Relaxed structures from a DFT study of Sn on Zr's site in ZrSiO4 (I41/amd)

They can include metastable forms and reference structures, such as a clean host or a free molecule. Learned potentials proposed many of the starting structures, and made any amorphous part.

A periodic cell (O168Si42SnZr41, charge -1, atomic moments summing to 0.9 μB), relaxed in r2SCAN:
252
Lattice="-13.2452 0 5.988 -6.6226 -13.2452 0 3.3113 3.3113 14.9701" pbc="T T T"
O -4.445 -8.278 0.366
Si -3.31 -4.966 0.749
O -6.623 -10.457 1.133
O -6.622 -12.869 1.199
O -9.929 -12.812 1.819
O -3.299 -6.177 1.831
O -3.315 -3.744 1.819
Si -6.622 -11.627 2.244
Si -6.623 -4.931 2.243
Zr -3.311 -1.655 2.247
O -1.223 -1.673 2.676
O -5.398 -1.637 2.676
O -7.894 -8.28 2.782
O -5.347 -8.28 2.784
O -12.027 -11.595 3.318
O -7.838 -11.602 3.326
O -7.839 -4.955 3.325
O -5.407 -4.955 3.325
Zr -9.933 -11.585 3.743
Zr -9.934 -4.972 3.743
Zr -3.314 -4.971 3.743
Si -6.621 -1.647 3.743
Si -6.621 -8.279 3.772
O -9.962 -9.508 4.184
O -9.962 -7.049 4.184
O -3.278 -7.049 4.185
O -9.932 -2.878 4.166
O -3.313 -2.877 4.169
O -3.308 -0.434 4.169
O -13.226 -9.5 4.811
O -13.227 -7.056 4.811
O -6.621 -2.869 4.814
O -6.623 -0.432 4.821
O -0.001 -0.442 4.815
O -6.62 -9.501 4.852
O -6.621 -7.057 4.851
Zr -13.244 -11.586 5.239
Zr -6.622 -11.586 5.245
Si -9.936 -8.278 5.24
Zr -13.245 -4.971 5.238
Zr -6.623 -4.97 5.243
Si -9.933 -1.659 5.238
Si -3.311 -1.655 5.238
O -17.766 -11.602 5.656
O -15.331 -11.588 5.668
O -11.155 -11.598 5.667
O -8.713 -11.589 5.668
O -11.156 -4.958 5.668
O -8.715 -4.965 5.668
O -4.532 -4.965 5.667
O -2.091 -4.959 5.669
O -15.28 -8.279 6.287
O -11.146 -8.279 6.326
O -8.716 -8.279 6.314
O -4.522 -8.279 6.315
O -11.15 -1.666 6.313
O -8.714 -1.658 6.311
O -4.53 -1.654 6.311
O -2.092 -1.656 6.311
Si -16.555 -11.591 6.737
Si -9.934 -11.59 6.736
Zr -13.235 -8.28 6.743
Zr -6.62 -8.278 6.745
Si -9.935 -4.966 6.737
Si -3.313 -4.965 6.737
Zr -13.245 -1.666 6.731
Zr -6.623 -1.656 6.733
O -13.237 -10.373 7.163
O -6.623 -10.372 7.173
O -13.238 -6.19 7.165
O -6.628 -6.185 7.17
O -13.246 -3.754 7.161
O -6.629 -3.744 7.16
O -6.623 0.434 7.165
O 0.001 0.433 7.162
O -16.544 -10.381 7.82
O -9.933 -10.372 7.811
O -9.935 -6.185 7.811
O -3.312 -6.187 7.807
O -9.932 -3.749 7.813
O -3.314 -3.744 7.807
O -9.935 0.431 7.807
O -3.311 0.436 7.807
Si -13.244 -11.591 8.235
Zr -16.568 -8.278 8.235
Zr -9.931 -8.278 8.235
Zr -3.311 -8.278 8.234
Si -13.245 -4.971 8.235
Si -6.628 -4.963 8.233
Zr -9.936 -1.656 8.235
Zr -3.313 -1.655 8.232
Si 0 1.651 8.236
O -14.46 -8.281 8.657
O -12.018 -8.28 8.67
O -7.844 -8.278 8.66
O -5.402 -8.281 8.66
O -12.022 -1.674 8.665
O -7.844 -1.656 8.657
O -5.406 -1.653 8.657
O -1.219 -1.654 8.656
O -18.651 -11.603 9.313
O -14.461 -11.594 9.309
O -12.024 -11.59 9.306
O -14.462 -4.964 9.309
O -12.025 -4.969 9.306
O -7.846 -4.962 9.308
O -5.406 -4.96 9.297
O -1.22 1.648 9.307
O 1.22 1.651 9.308
Zr -16.557 -11.585 9.732
Si -13.247 -8.28 9.731
Si -6.623 -8.28 9.73
Zr -9.934 -4.966 9.733
Zr -3.315 -4.967 9.723
Si -13.246 -1.663 9.731
Si -6.625 -1.654 9.73
Si 0 -1.655 9.73
Zr -3.31 1.656 9.73
O -3.313 -0.433 10.144
O -16.524 -9.509 10.173
O -9.93 -9.498 10.157
O -9.931 -7.058 10.157
O -3.312 -7.066 10.153
O -9.931 -2.875 10.159
O -3.313 -2.866 10.151
O -9.931 -0.436 10.154
O -13.245 -9.499 10.806
O -6.631 -9.501 10.799
O -13.246 -7.061 10.805
O -6.624 -7.059 10.799
O -13.244 -2.879 10.807
O -6.626 -2.873 10.8
O -6.629 -0.433 10.799
O 0.007 -0.433 10.799
Si -16.546 -8.278 11.229
Si -9.931 -8.278 11.228
Si -3.311 -8.287 11.226
Zr -13.249 -4.969 11.226
Zr -6.619 -4.966 11.222
Si -9.932 -1.653 11.228
Si -3.312 -1.646 11.227
Zr -6.623 1.654 11.228
Zr 0.001 1.655 11.23
O -11.159 -4.967 11.647
O -4.534 -4.966 11.617
O -2.092 -4.967 11.616
O -2.093 1.655 11.65
O -17.775 -11.595 11.655
O -15.334 -11.598 11.656
O -8.721 -4.966 11.653
O -4.531 1.657 11.651
O 2.093 1.658 11.651
O -15.332 -8.278 12.311
O -11.154 -8.279 12.296
O -8.713 -8.276 12.3
O -4.541 -8.311 12.282
O -11.154 -1.652 12.297
O -8.714 -1.653 12.301
O -4.542 -1.624 12.283
O -2.082 -1.623 12.283
Zr -13.244 -8.278 12.726
Zr -6.617 -8.277 12.724
Si -9.943 -4.966 12.723
Si -3.313 -4.967 12.697
Zr -13.245 -1.657 12.721
Zr -6.618 -1.656 12.723
Zr -0.006 -1.657 12.724
Si -9.933 1.652 12.725
Si -3.312 1.655 12.725
O -13.245 -10.369 13.15
O -6.629 -10.371 13.146
O -13.243 -6.186 13.147
O -6.635 -6.182 13.141
O -13.241 -3.747 13.148
O -6.636 -3.75 13.14
O -6.628 0.439 13.147
O 0.004 0.438 13.146
O -3.312 -6.242 13.684
O -3.312 -3.693 13.685
O -16.555 -10.373 13.795
O -9.935 -10.363 13.789
O -9.954 -6.188 13.79
O -9.954 -3.743 13.79
O -9.935 0.434 13.799
O -3.312 0.441 13.8
Zr -9.933 -8.274 14.221
Zr -3.311 -8.267 14.22
Si -13.247 -4.967 14.219
Si -6.659 -4.966 14.222
Zr -9.935 -1.657 14.221
Zr -3.311 -1.668 14.22
Si -6.624 1.656 14.222
Si 0 1.656 14.22
O -14.462 -8.28 14.649
O -12.026 -8.278 14.643
O -7.847 -8.274 14.648
O -5.413 -8.29 14.636
O -12.028 -1.654 14.643
O -7.848 -1.657 14.649
O -5.414 -1.643 14.635
O -1.21 -1.643 14.637
O -14.471 -4.966 15.281
O -12.032 -4.966 15.295
O -7.901 -4.965 15.265
O -5.489 -4.966 15.332
O 1.218 1.649 15.293
O -7.844 1.655 15.292
O -5.405 1.662 15.294
O -1.219 1.663 15.292
Si -13.243 -8.279 15.72
Si -6.623 -8.278 15.718
Zr -9.944 -4.965 15.725
Sn -3.31 -4.97 15.718
Si -6.624 -1.654 15.718
Zr -9.934 1.656 15.718
Zr -3.311 1.666 15.714
O -16.555 -9.501 16.132
O -9.937 -9.49 16.141
O -9.943 -7.057 16.144
O -9.943 -2.87 16.142
O -3.311 -2.789 16.102
O -9.937 -0.434 16.144
O -3.312 -0.378 16.168
O -13.237 -9.5 16.789
O -13.243 -7.058 16.788
O -6.634 -7.067 16.8
O -13.246 -2.875 16.787
O -6.634 -2.865 16.8
O -6.621 -0.43 16.787
Si -9.937 -8.275 17.218
Zr -13.251 -4.967 17.211
Zr -6.608 -4.966 17.215
Si -9.937 -1.653 17.217
Zr -6.62 1.657 17.218
O -11.154 -4.966 17.648
O -8.714 -4.965 17.632
O -8.713 1.655 17.639
O -4.532 1.674 17.645
O -15.327 -8.309 18.272
O -11.156 -8.277 18.29
O -11.157 -1.656 18.288
O -8.716 -1.649 18.288
Zr -13.251 -8.278 18.713
Si -9.924 -4.966 18.711
Si -9.932 1.657 18.713
O -13.236 -6.184 19.131
O -13.237 -3.75 19.131
O -6.619 2.873 19.138
O -9.934 0.43 19.779
O -9.932 2.87 19.788
Si -13.21 -4.967 20.212
O -12.021 -1.659 20.637

A periodic cell (O64Si16SnZr15), relaxed in HSE06:
96
Lattice="6.6226 -6.6226 5.988 6.6226 6.6226 5.988 -6.6226 -6.6226 5.988" pbc="T T T"
O -1.215 -1.657 2.665
O 1.216 -1.656 2.665
Si 0 -1.657 3.742
Zr 3.313 1.656 3.741
O 3.328 -2.872 4.165
O 3.328 -0.441 4.165
O 0 -2.872 4.818
O 0 -0.441 4.818
Zr 0 -4.971 5.237
Si 3.341 -1.656 5.243
O -4.526 -4.969 5.658
O -2.094 -4.967 5.659
O 2.095 -4.967 5.659
O 4.526 -4.969 5.658
O 2.095 1.653 5.659
O 4.526 1.656 5.657
O 2.121 -1.657 6.318
O 4.554 -1.656 6.336
Si -3.311 -4.968 6.736
Si 3.312 -4.968 6.736
Zr 0 -1.657 6.732
Sn 6.624 -1.656 6.735
Si 3.312 1.654 6.735
Zr 6.624 4.966 6.739
O 6.623 -3.725 7.136
O 6.623 0.413 7.137
O 0 -6.181 7.155
O 6.623 -6.158 7.154
O 0 -3.749 7.153
O 6.623 2.846 7.154
O -3.313 -6.185 7.812
O 3.313 -6.185 7.813
O -3.31 -3.753 7.814
O 3.31 -3.753 7.814
O 3.31 0.441 7.814
O 3.313 2.871 7.812
Zr -3.308 -8.279 8.234
Zr 3.308 -8.28 8.235
Si 0 -4.965 8.23
Si 6.623 -4.939 8.229
Zr 3.315 -1.656 8.24
Si 6.623 1.627 8.229
O -1.215 -8.279 8.647
O 1.215 -8.279 8.648
O 1.214 -1.657 8.65
O -1.214 -1.657 8.65
O 5.401 -1.656 8.662
O 7.843 -1.656 8.661
O -1.216 -4.964 9.306
O 1.216 -4.964 9.306
O 5.407 -4.951 9.306
O 7.838 -4.952 9.306
O 5.408 1.639 9.306
O 7.838 1.639 9.307
Si 0 -8.28 9.727
Zr 3.31 -4.967 9.731
Si 0 -1.657 9.73
Si 6.623 -1.657 9.732
Zr 3.311 1.654 9.73
Zr 9.935 1.654 9.729
O 3.296 -9.495 10.153
O 3.296 -7.063 10.153
O 3.307 -2.873 10.154
O 9.938 -2.873 10.154
O 3.307 -0.44 10.154
O 9.938 -0.441 10.154
O 0 -9.501 10.797
O 0 -7.06 10.799
O 0 -2.871 10.81
O 6.623 -2.871 10.812
O 0 -0.443 10.81
O 6.623 -0.442 10.812
Zr 0 -11.587 11.22
Si 3.284 -8.279 11.23
Zr 0.001 -4.972 11.221
Zr 6.623 -4.964 11.226
Si 3.308 -1.656 11.23
Si 9.938 -1.657 11.23
O 2.097 -4.967 11.646
O 4.528 -4.969 11.648
O 2.069 -8.279 12.322
O 4.503 -8.279 12.306
O 2.092 -1.657 12.307
O 4.526 -1.657 12.304
O 8.721 -1.656 12.305
O 11.153 -1.657 12.307
Si 3.311 -4.968 12.724
Zr 6.623 -1.656 12.724
O 6.623 -6.187 13.141
O 6.623 -3.754 13.144
O 3.313 -6.183 13.802
O 3.31 -3.751 13.801
Zr 3.308 -8.279 14.226
Si 6.623 -4.971 14.218
O 5.407 -4.972 15.293
O 7.839 -4.972 15.294

A periodic cell (O64Si16SnZr15, charge -1, net moment 1 μB), relaxed in HSE06:
96
Lattice="6.6226 -6.6226 5.988 6.6226 6.6226 5.988 -6.6226 -6.6226 5.988" pbc="T T T"
O -1.221 -1.651 2.676
O 1.222 -1.651 2.677
Si 0 -1.65 3.743
Zr 3.316 1.666 3.744
O 3.308 -2.864 4.159
O 3.305 -0.435 4.157
O 0 -2.87 4.812
O 0 -0.429 4.81
Zr 0 -4.961 5.243
Si 3.279 -1.649 5.24
O -4.521 -4.965 5.656
O -2.094 -4.957 5.665
O 2.095 -4.957 5.664
O 4.521 -4.965 5.655
O 2.094 1.658 5.664
O 4.522 1.664 5.656
O 2.047 -1.65 6.295
O 4.445 -1.647 6.353
Si -3.312 -4.96 6.738
Si 3.313 -4.959 6.737
Zr 0 -1.646 6.74
Sn 6.623 -1.65 6.736
Si 3.312 1.66 6.737
Zr 6.624 4.973 6.736
O 6.623 -3.829 7.121
O 6.623 0.53 7.122
O 0.001 -6.171 7.166
O 6.623 -6.225 7.18
O 0.001 -3.745 7.15
O 6.622 2.924 7.179
O -3.314 -6.178 7.811
O 3.314 -6.178 7.81
O -3.308 -3.751 7.819
O 3.308 -3.751 7.819
O 3.308 0.452 7.819
O 3.315 2.879 7.809
Zr -3.312 -8.273 8.225
Zr 3.312 -8.273 8.23
Si 0.001 -4.952 8.236
Si 6.623 -4.994 8.236
Zr 3.327 -1.649 8.232
Si 6.623 1.694 8.237
O -1.222 -8.271 8.62
O 1.222 -8.271 8.619
O -1.217 -1.65 8.656
O 1.217 -1.65 8.656
O 7.892 -1.65 8.774
O 5.354 -1.65 8.774
O 5.409 -4.966 9.316
O 7.838 -4.965 9.317
O -1.223 -4.935 9.298
O 1.225 -4.934 9.298
O 5.406 1.668 9.316
O 7.839 1.668 9.316
Si 0.001 -8.272 9.696
Zr 3.31 -4.957 9.734
Si 0 -1.649 9.731
Zr 3.306 1.658 9.731
Zr 9.94 1.658 9.729
Si 6.623 -1.65 9.766
O 3.316 -9.488 10.147
O 3.318 -7.057 10.146
O 3.285 -2.872 10.163
O 9.961 -2.872 10.163
O 3.286 -0.426 10.163
O 9.96 -0.426 10.164
O 0 -9.542 10.688
O 0 -7.003 10.688
O 0 -2.866 10.807
O 6.623 -2.872 10.843
O 0 -0.434 10.807
O 6.623 -0.427 10.843
Zr 0.001 -11.568 11.228
Si 3.344 -8.272 11.227
Zr 0 -4.975 11.228
Zr 6.621 -4.962 11.236
Si 3.303 -1.649 11.227
Si 9.943 -1.649 11.227
O 2.101 -4.958 11.644
O 4.529 -4.964 11.653
O 2.178 -8.27 12.341
O 4.575 -8.273 12.283
O 2.095 -1.649 12.311
O 4.523 -1.649 12.295
O 8.723 -1.649 12.296
O 11.15 -1.649 12.312
Si 3.311 -4.962 12.725
Zr 6.622 -1.651 12.725
O 6.623 -6.176 13.139
O 6.624 -3.749 13.156
O 3.314 -6.17 13.807
O 3.307 -3.743 13.798
Zr 3.297 -8.27 14.22
Si 6.623 -4.969 14.224
O 5.399 -4.987 15.287
O 7.846 -4.987 15.287

A periodic cell (O64Si16SnZr15, charge -2), relaxed in HSE06:
96
Lattice="6.6226 -6.6226 5.988 6.6226 6.6226 5.988 -6.6226 -6.6226 5.988" pbc="T T T"
O -1.229 -1.655 2.688
O 1.229 -1.656 2.688
Si 0 -1.652 3.743
Zr 3.317 1.668 3.742
O 3.289 -0.432 4.148
O 3.299 -2.865 4.151
O 0 -2.879 4.8
O 0 -0.421 4.797
Si 3.228 -1.648 5.229
Zr 0 -4.955 5.254
O -4.518 -4.964 5.65
O -2.094 -4.953 5.669
O 2.094 -4.953 5.67
O 4.519 -4.964 5.651
O 2.095 1.656 5.67
O 4.518 1.662 5.652
O 1.981 -1.653 6.257
O 4.339 -1.637 6.372
Si -3.315 -4.956 6.737
Si 3.315 -4.956 6.737
Zr 0.001 -1.651 6.748
Sn 6.623 -1.65 6.737
Si 3.315 1.659 6.738
Zr 6.623 4.972 6.726
O 6.623 -3.937 7.101
O 0 -3.748 7.148
O 6.625 0.629 7.104
O 6.623 -6.297 7.223
O 0 -6.17 7.175
O 6.622 2.989 7.213
O -3.318 -6.177 7.804
O 3.318 -6.177 7.804
O -3.311 -3.753 7.822
O 3.312 -3.752 7.822
O 3.308 0.457 7.825
O 3.318 2.88 7.805
Zr -3.317 -8.271 8.224
Zr 3.317 -8.271 8.222
Si 6.623 -5.046 8.246
Si 0 -4.948 8.239
Zr 3.335 -1.648 8.234
Si 6.623 1.744 8.244
O -1.226 -8.271 8.598
O 1.227 -8.271 8.598
O -1.219 -1.648 8.66
O 1.22 -1.648 8.66
O 5.301 -1.65 8.878
O 7.944 -1.651 8.878
O 5.407 -4.977 9.326
O 7.839 -4.977 9.325
O -1.233 -4.914 9.286
O 1.234 -4.913 9.286
O 5.408 1.68 9.325
O 7.838 1.681 9.325
Si 0 -8.272 9.676
Zr 3.306 -4.954 9.729
Si 0 -1.649 9.732
Zr 3.306 1.656 9.732
Zr 9.94 1.657 9.733
Si 6.623 -1.65 9.785
O 3.325 -9.487 10.139
O 3.335 -7.056 10.136
O 3.262 -2.883 10.178
O 9.984 -2.883 10.178
O 3.263 -0.416 10.176
O 9.983 -0.416 10.176
O 0 -9.595 10.582
O 0 -6.953 10.587
O 0 -2.87 10.802
O 0 -0.43 10.804
O 6.622 -2.875 10.865
O 6.623 -0.423 10.863
Zr 0 -11.561 11.227
Si 3.395 -8.27 11.218
Zr 0 -4.985 11.229
Zr 6.624 -4.966 11.238
Si 3.299 -1.649 11.223
Si 9.947 -1.649 11.223
O 2.106 -4.96 11.639
O 4.529 -4.967 11.658
O 4.643 -8.275 12.246
O 2.1 -1.649 12.317
O 4.521 -1.649 12.287
O 8.724 -1.649 12.286
O 11.147 -1.648 12.317
O 2.283 -8.261 12.36
Si 3.308 -4.964 12.726
Zr 6.623 -1.648 12.726
O 6.623 -6.173 13.132
O 6.623 -3.751 13.164
O 3.315 -6.166 13.813
O 3.305 -3.743 13.793
Zr 3.288 -8.271 14.222
Si 6.623 -4.974 14.227
O 5.389 -5.011 15.273
O 7.857 -5.011 15.273

A periodic cell (O64Si16SnZr15, charge +2), relaxed in HSE06:
96
Lattice="6.6226 -6.6226 5.988 6.6226 6.6226 5.988 -6.6226 -6.6226 5.988" pbc="T T T"
O -1.193 -1.695 2.654
O 1.23 -1.666 2.696
Si -0.004 -1.677 3.753
Zr 3.309 1.641 3.761
O 3.332 -2.857 4.169
O 3.304 -0.437 4.175
O -0.043 -2.88 4.846
O -0.053 -0.474 4.848
Zr -0.008 -4.987 5.234
Si 3.303 -1.65 5.246
O 2.085 -4.91 5.644
O -4.539 -4.93 5.675
O -2.105 -4.945 5.663
O 4.524 -4.949 5.654
O 4.542 1.623 5.656
O 2.102 1.65 5.67
O 2.084 -1.665 6.323
O 4.516 -1.601 6.343
Si -3.318 -4.936 6.75
Si 3.303 -4.936 6.723
Zr 0.024 -1.674 6.722
Si 3.326 1.644 6.74
Zr 6.658 4.959 6.775
Sn 6.438 -1.759 6.925
O 6.558 0.359 7.085
O 6.631 2.809 7.147
O 0.045 -6.193 7.154
O 6.626 -6.188 7.164
O 6.627 -3.765 7.164
O -0.053 -3.748 7.172
O -3.297 -6.16 7.827
O 3.292 -6.161 7.776
O -3.348 -3.718 7.836
O 3.331 -3.717 7.809
O 3.293 0.433 7.829
O 3.356 2.863 7.812
Zr 3.356 -8.273 8.171
Si 0.011 -4.979 8.233
Si 6.6 1.571 8.211
Zr -3.292 -8.263 8.255
Si 6.631 -4.988 8.254
Zr 3.269 -1.634 8.281
O 1.26 -8.472 8.584
O -1.189 -1.658 8.65
O 7.844 -1.681 8.577
O -1.161 -8.178 8.738
O 1.216 -1.669 8.652
O 5.397 -1.686 8.729
O 5.417 -4.955 9.321
O 7.842 -4.996 9.328
O 1.231 -4.914 9.305
O 5.397 1.598 9.304
O 7.819 1.601 9.287
O -1.175 -5.056 9.352
Si 0.099 -8.448 9.685
Zr 3.33 -4.916 9.706
Si 0.022 -1.652 9.74
Zr 3.299 1.661 9.736
Zr 9.918 1.68 9.733
Si 6.673 -1.676 9.75
O 3.385 -7.013 10.029
O 3.231 -9.466 10.141
O 9.983 -2.867 10.181
O 3.313 -2.846 10.173
O 3.298 -0.427 10.177
O 9.96 -0.438 10.177
O 0.677 -7.17 10.738
O 0.011 -2.864 10.822
O 6.69 -2.886 10.817
O 0.02 -0.451 10.818
O 6.679 -0.458 10.807
O -0.109 -9.498 10.871
Si 3.207 -8.182 11.087
Zr -0.016 -11.628 11.229
Zr 6.619 -4.983 11.244
Zr 0.026 -4.884 11.225
Si 9.972 -1.65 11.254
Si 3.33 -1.639 11.26
O 2.101 -4.952 11.649
O 1.568 -7.809 11.69
O 4.525 -4.983 11.655
O 2.116 -1.652 12.341
O 8.749 -1.652 12.301
O 11.192 -1.651 12.311
O 4.554 -1.644 12.332
O 4.141 -8.252 12.369
Si 3.313 -4.967 12.737
Zr 6.652 -1.671 12.713
O 6.579 -3.774 13.144
O 6.617 -6.216 13.153
O 3.26 -6.19 13.818
O 3.33 -3.748 13.817
Si 6.608 -4.99 14.223
Zr 3.39 -8.262 14.364
O 5.394 -5 15.301
O 7.82 -4.95 15.307

A periodic cell (O64Si16SnZr15, charge +2), relaxed in DD-RSH-CAM:
96
Lattice="6.6226 -6.6226 5.988 6.6226 6.6226 5.988 -6.6226 -6.6226 5.988" pbc="T T T"
O -1.189 -1.687 2.659
O 1.218 -1.661 2.695
Si -0.005 -1.675 3.755
Zr 3.311 1.639 3.754
O 3.332 -2.852 4.168
O 3.32 -0.443 4.177
O -0.036 -2.869 4.849
O -0.046 -0.483 4.854
Zr -0.008 -4.983 5.234
Si 3.318 -1.652 5.241
O 2.096 -4.916 5.643
O -4.531 -4.926 5.677
O -2.112 -4.941 5.665
O 4.517 -4.946 5.652
O 2.117 1.644 5.668
O 4.539 1.625 5.657
O 2.111 -1.662 6.324
O 4.521 -1.61 6.341
Si 3.305 -4.936 6.723
Zr 0.063 -1.675 6.724
Si 3.331 1.642 6.741
Si -3.316 -4.936 6.751
Zr 6.658 4.965 6.775
Sn 6.438 -1.756 6.939
O 6.559 0.363 7.093
O 6.631 2.805 7.149
O 0.04 -6.184 7.155
O 6.625 -6.173 7.165
O -0.036 -3.754 7.172
O 6.623 -3.764 7.169
O -3.297 -6.156 7.824
O 3.301 -6.152 7.776
O -3.342 -3.731 7.844
O 3.331 -3.726 7.81
O 3.303 0.437 7.828
O 3.353 2.853 7.811
Zr 3.353 -8.275 8.171
Si 0.014 -4.977 8.233
Si 6.602 1.574 8.212
Zr -3.299 -8.264 8.254
Si 6.632 -4.981 8.257
Zr 3.273 -1.635 8.291
O 1.249 -8.463 8.577
O -1.175 -1.661 8.641
O 7.837 -1.68 8.584
O -1.159 -8.193 8.724
O 1.216 -1.664 8.655
O 5.406 -1.684 8.733
O 5.423 -4.956 9.322
O 7.836 -4.988 9.329
O 1.223 -4.92 9.307
O 5.405 1.604 9.303
O 7.811 1.601 9.29
O -1.163 -5.046 9.355
Si 0.093 -8.457 9.674
Zr 3.326 -4.917 9.709
Si 0.022 -1.649 9.739
Zr 3.304 1.662 9.738
Zr 9.922 1.681 9.724
Si 6.673 -1.674 9.755
O 3.355 -7.017 10.027
O 3.213 -9.457 10.13
O 9.984 -2.862 10.187
O 3.313 -2.84 10.174
O 3.302 -0.434 10.178
O 9.965 -0.445 10.182
O 0.646 -7.189 10.733
O 0.013 -2.854 10.82
O 6.688 -2.878 10.82
O 0.015 -0.456 10.815
O 6.679 -0.463 10.81
O -0.106 -9.508 10.85
Si 3.165 -8.182 11.079
Zr -0.015 -11.624 11.224
Zr 6.623 -4.984 11.245
Zr 0.034 -4.867 11.233
Si 9.974 -1.651 11.257
Si 3.327 -1.639 11.259
O 1.533 -7.816 11.673
O 2.108 -4.963 11.655
O 4.519 -4.986 11.657
O 8.757 -1.651 12.302
O 11.185 -1.653 12.316
O 2.122 -1.649 12.339
O 4.544 -1.646 12.33
O 4.065 -8.252 12.372
Si 3.314 -4.969 12.739
Zr 6.649 -1.67 12.714
O 6.588 -3.786 13.14
O 6.624 -6.213 13.152
O 3.266 -6.18 13.825
O 3.329 -3.751 13.813
Si 6.612 -4.993 14.22
Zr 3.397 -8.264 14.371
O 5.405 -5.001 15.296
O 7.818 -4.959 15.302

A periodic cell (O64Si16SnZr15), relaxed in DD-RSH-CAM:
96
Lattice="6.6226 -6.6226 5.988 6.6226 6.6226 5.988 -6.6226 -6.6226 5.988" pbc="T T T"
O -1.208 -1.656 2.665
O 1.208 -1.656 2.665
Si 0 -1.657 3.742
Zr 3.313 1.656 3.741
O 3.329 -2.864 4.166
O 3.329 -0.448 4.166
O 0.001 -2.864 4.818
O 0 -0.449 4.818
Zr 0 -4.972 5.237
Si 3.343 -1.656 5.243
O -4.518 -4.969 5.658
O -2.102 -4.967 5.659
O 2.103 -4.967 5.659
O 4.518 -4.969 5.658
O 2.103 1.654 5.658
O 4.519 1.656 5.657
O 2.131 -1.657 6.318
O 4.552 -1.657 6.334
Si -3.311 -4.968 6.736
Si 3.311 -4.968 6.736
Zr 0 -1.657 6.733
Sn 6.624 -1.656 6.735
Si 3.312 1.655 6.735
Zr 6.623 4.966 6.738
O 6.623 -3.727 7.138
O 6.623 0.415 7.139
O 0 -6.174 7.155
O 6.623 -6.148 7.153
O 0 -3.757 7.154
O 6.623 2.836 7.153
O -3.312 -6.177 7.812
O 3.313 -6.177 7.813
O -3.31 -3.761 7.814
O 3.311 -3.761 7.814
O 3.311 0.448 7.813
O 3.312 2.863 7.812
Zr -3.307 -8.279 8.234
Zr 3.307 -8.28 8.235
Si 0 -4.965 8.23
Si 6.623 -4.936 8.228
Zr 3.317 -1.656 8.239
Si 6.623 1.624 8.229
O -1.207 -8.279 8.649
O 1.207 -8.279 8.649
O -1.207 -1.657 8.651
O 1.207 -1.657 8.65
O 5.411 -1.656 8.658
O 7.834 -1.656 8.657
O -1.208 -4.965 9.306
O 1.208 -4.965 9.306
O 7.831 -4.95 9.305
O 5.415 -4.95 9.305
O 5.415 1.637 9.306
O 7.831 1.637 9.306
Si 0 -8.28 9.729
Zr 3.31 -4.966 9.731
Si 0 -1.657 9.73
Si 6.623 -1.657 9.73
Zr 3.31 1.653 9.73
Zr 9.936 1.653 9.729
O 3.294 -9.488 10.154
O 3.294 -7.071 10.154
O 3.308 -2.865 10.154
O 9.938 -2.865 10.154
O 3.308 -0.448 10.154
O 9.938 -0.448 10.154
O 0 -9.492 10.801
O 0 -7.069 10.803
O 0 -2.864 10.809
O 6.623 -2.863 10.81
O 0 -0.45 10.809
O 6.623 -0.45 10.81
Zr 0 -11.585 11.221
Si 3.281 -8.279 11.23
Zr 0.001 -4.974 11.222
Zr 6.623 -4.963 11.225
Si 3.308 -1.656 11.229
Si 9.937 -1.657 11.229
O 2.105 -4.967 11.646
O 4.521 -4.969 11.648
O 2.071 -8.279 12.32
O 4.492 -8.279 12.306
O 2.1 -1.657 12.306
O 4.518 -1.657 12.304
O 8.729 -1.656 12.305
O 11.146 -1.656 12.306
Si 3.312 -4.968 12.724
Zr 6.623 -1.656 12.724
O 6.623 -6.179 13.141
O 6.623 -3.761 13.143
O 3.312 -6.175 13.801
O 3.311 -3.758 13.801
Zr 3.305 -8.279 14.225
Si 6.623 -4.971 14.218
O 5.414 -4.972 15.293
O 7.831 -4.971 15.294
